Relaxed structures: Pd3AuZn4

Films of Pd3AuZn4 with (110) faces were cut to different thicknesses. Each has the bulk's composition, and bare surfaces. The in-plane lattice was held at the bulk's, and all atoms relaxed.

Pd3AuZn4 (P4/mmm), relaxed in PBEsol:
{"group": "P4/mmm", "cell": {"a": 2.902, "c": 13.412}, "sites": [["Au", "1b", 0, 0, 0.5], ["Pd", "1a", 0, 0, 0], ["Pd", "2g", 0, 0, 0.243], ["Zn", "2h", 0.5, 0.5, 0.1218], ["Zn", "2h", 0.5, 0.5, 0.3648]]}

The (110) surface of Pd3AuZn4 (P4/mmm), 4.1 Å film, relaxed in r2SCAN:
16
Lattice="13.4263 0 0 0 4.1369 0 0 0 15.039" pbc="T T F"
Au 6.713 2.068 6.34
Zn 1.645 0 6.428
Zn 11.781 0 6.428
Zn 4.977 0 6.469
Zn 8.45 0 6.469
Pd 0 2.068 6.58
Pd 3.287 2.068 6.593
Pd 10.139 2.068 6.593
Pd 3.287 0 8.446
Pd 10.139 0 8.446
Pd 0 0 8.459
Zn 1.645 2.068 8.611
Zn 4.977 2.068 8.57
Zn 8.45 2.068 8.57
Zn 11.781 2.068 8.611
Au 6.713 0 8.699

The (110) surface of Pd3AuZn4 (P4/mmm), 4.1 Å film, relaxed in PBEsol:
16
Lattice="13.4165 0 0 0 4.1038 0 0 0 15.039" pbc="T T F"
Zn 1.632 0 6.412
Zn 11.785 0 6.412
Au 6.708 2.052 6.419
Zn 4.951 0 6.466
Zn 8.466 0 6.466
Pd 0 2.052 6.591
Pd 3.258 2.052 6.603
Pd 10.159 2.052 6.603
Pd 0 0 8.448
Pd 3.258 0 8.436
Pd 10.159 0 8.436
Au 6.708 0 8.62
Zn 1.632 2.052 8.627
Zn 4.951 2.052 8.573
Zn 8.466 2.052 8.573
Zn 11.785 2.052 8.627

The (110) surface of Pd3AuZn4 (P4/mmm), 6.1 Å film, relaxed in r2SCAN:
24
Lattice="13.4263 0 0 0 4.1369 0 0 0 17.078" pbc="T T F"
Zn 4.923 0 6.396
Zn 8.504 0 6.396
Zn 1.648 0 6.457
Zn 11.778 0 6.457
Au 6.713 2.068 6.457
Pd 0 2.068 6.579
Pd 3.31 2.068 6.572
Pd 10.116 2.068 6.572
Pd 0 0 8.539
Pd 3.306 0 8.539
Au 6.713 0 8.539
Pd 10.121 0 8.539
Zn 1.656 2.068 8.539
Zn 4.939 2.068 8.539
Zn 8.488 2.068 8.539
Zn 11.77 2.068 8.539
Pd 0 2.068 10.499
Pd 3.31 2.068 10.506
Pd 10.116 2.068 10.506
Zn 1.648 0 10.621
Zn 11.778 0 10.621
Au 6.713 2.068 10.621
Zn 4.923 0 10.682
Zn 8.504 0 10.682

The (110) surface of Pd3AuZn4 (P4/mmm), 6.1 Å film, relaxed in PBEsol:
24
Lattice="13.4165 0 0 0 4.1038 0 0 0 17.078" pbc="T T F"
Zn 4.924 0 6.407
Zn 8.493 0 6.407
Zn 1.649 0 6.468
Zn 11.768 0 6.468
Au 6.708 2.052 6.488
Pd 0 2.052 6.596
Pd 3.31 2.052 6.589
Pd 10.107 2.052 6.589
Pd 0 0 8.539
Pd 3.307 0 8.539
Au 6.708 0 8.539
Pd 10.109 0 8.539
Zn 1.656 2.052 8.539
Zn 4.943 2.052 8.539
Zn 8.474 2.052 8.539
Zn 11.761 2.052 8.539
Pd 0 2.052 10.482
Pd 3.31 2.052 10.489
Pd 10.107 2.052 10.489
Zn 1.649 0 10.61
Zn 11.768 0 10.61
Au 6.708 2.052 10.59
Zn 4.924 0 10.671
Zn 8.493 0 10.671

The (110) surface of Pd3AuZn4 (P4/mmm), 8.2 Å film, relaxed in r2SCAN:
32
Lattice="13.4263 0 0 0 4.1369 0 0 0 19.117" pbc="T T F"
Zn 4.961 0 6.417
Zn 8.465 0 6.417
Au 6.713 2.068 6.426
Zn 1.65 0 6.458
Zn 11.777 0 6.458
Pd 3.295 2.068 6.537
Pd 10.131 2.068 6.537
Pd 0 2.068 6.559
Pd 0 0 8.549
Pd 3.289 0 8.543
Pd 10.137 0 8.543
Zn 1.654 2.068 8.526
Zn 4.925 2.068 8.486
Zn 8.502 2.068 8.486
Zn 11.772 2.068 8.526
Au 6.713 0 8.584
Au 6.713 2.068 10.533
Zn 1.654 0 10.591
Zn 4.925 0 10.631
Zn 8.502 0 10.631
Zn 11.772 0 10.591
Pd 0 2.068 10.568
Pd 3.289 2.068 10.574
Pd 10.137 2.068 10.574
Pd 0 0 12.558
Pd 3.295 0 12.579
Pd 10.131 0 12.579
Au 6.713 0 12.691
Zn 1.65 2.068 12.659
Zn 4.961 2.068 12.7
Zn 8.465 2.068 12.7
Zn 11.777 2.068 12.659

The (110) surface of Pd3AuZn4 (P4/mmm), 8.2 Å film, relaxed in PBEsol:
32
Lattice="13.4165 0 0 0 4.1038 0 0 0 19.117" pbc="T T F"
Zn 4.951 0 6.434
Zn 8.465 0 6.434
Zn 1.648 0 6.475
Zn 11.769 0 6.475
Au 6.708 2.052 6.477
Pd 0 2.052 6.587
Pd 3.292 2.052 6.568
Pd 10.124 2.052 6.568
Pd 3.29 0 8.55
Pd 10.127 0 8.55
Zn 1.651 2.052 8.541
Zn 4.924 2.052 8.503
Zn 8.492 2.052 8.503
Zn 11.765 2.052 8.541
Pd 0 0 8.553
Au 6.708 0 8.584
Au 6.708 2.052 10.533
Zn 1.651 0 10.576
Zn 4.924 0 10.614
Zn 8.492 0 10.614
Zn 11.765 0 10.576
Pd 0 2.052 10.564
Pd 3.29 2.052 10.567
Pd 10.127 2.052 10.567
Pd 0 0 12.53
Pd 3.292 0 12.549
Pd 10.124 0 12.549
Au 6.708 0 12.64
Zn 1.648 2.052 12.642
Zn 11.769 2.052 12.642
Zn 4.951 2.052 12.683
Zn 8.465 2.052 12.683

The (110) surface of Pd3AuZn4 (P4/mmm), 10.2 Å film, relaxed in r2SCAN:
40
Lattice="13.4263 0 0 0 4.1369 0 0 0 21.156" pbc="T T F"
Zn 1.644 0 6.401
Zn 4.941 0 6.401
Zn 8.485 0 6.401
Zn 11.782 0 6.401
Au 6.713 2.068 6.447
Pd 0 2.068 6.535
Pd 3.283 2.068 6.529
Pd 10.144 2.068 6.529
Pd 0 0 8.511
Pd 3.266 0 8.508
Pd 10.16 0 8.508
Zn 1.642 2.068 8.518
Zn 4.91 2.068 8.496
Zn 8.516 2.068 8.496
Zn 11.785 2.068 8.518
Au 6.713 0 8.578
Zn 1.631 0 10.578
Zn 4.851 0 10.578
Zn 8.575 0 10.578
Zn 11.795 0 10.578
Pd 0 2.068 10.578
Pd 3.259 2.068 10.578
Au 6.713 2.068 10.578
Pd 10.167 2.068 10.578
Pd 0 0 12.645
Pd 3.266 0 12.648
Au 6.713 0 12.578
Pd 10.16 0 12.648
Zn 1.642 2.068 12.638
Zn 11.785 2.068 12.638
Zn 4.91 2.068 12.66
Zn 8.516 2.068 12.66
Pd 0 2.068 14.621
Pd 3.283 2.068 14.627
Pd 10.144 2.068 14.627
Au 6.713 2.068 14.709
Zn 1.644 0 14.755
Zn 4.941 0 14.755
Zn 8.485 0 14.755
Zn 11.782 0 14.755

The (110) surface of Pd3AuZn4 (P4/mmm), 10.2 Å film, relaxed in PBEsol:
40
Lattice="13.4165 0 0 0 4.1038 0 0 0 21.156" pbc="T T F"
Zn 1.644 0 6.422
Zn 4.938 0 6.426
Zn 8.479 0 6.426
Zn 11.773 0 6.422
Au 6.708 2.052 6.501
Pd 0 2.052 6.567
Pd 3.281 2.052 6.564
Pd 10.135 2.052 6.564
Pd 0 0 8.525
Pd 3.262 0 8.525
Pd 10.154 0 8.525
Zn 1.639 2.052 8.535
Zn 4.909 2.052 8.517
Zn 8.507 2.052 8.517
Zn 11.777 2.052 8.535
Au 6.708 0 8.59
Zn 1.629 0 10.578
Zn 4.856 0 10.578
Zn 8.561 0 10.578
Zn 11.788 0 10.578
Pd 0 2.052 10.578
Pd 3.259 2.052 10.578
Au 6.708 2.052 10.578
Pd 10.158 2.052 10.578
Pd 0 0 12.631
Pd 3.262 0 12.631
Au 6.708 0 12.566
Pd 10.154 0 12.631
Zn 1.639 2.052 12.62
Zn 4.909 2.052 12.639
Zn 8.507 2.052 12.639
Zn 11.777 2.052 12.62
Pd 0 2.052 14.589
Pd 3.281 2.052 14.592
Pd 10.135 2.052 14.592
Zn 1.644 0 14.734
Zn 4.938 0 14.73
Zn 8.479 0 14.73
Zn 11.773 0 14.734
Au 6.708 2.052 14.655
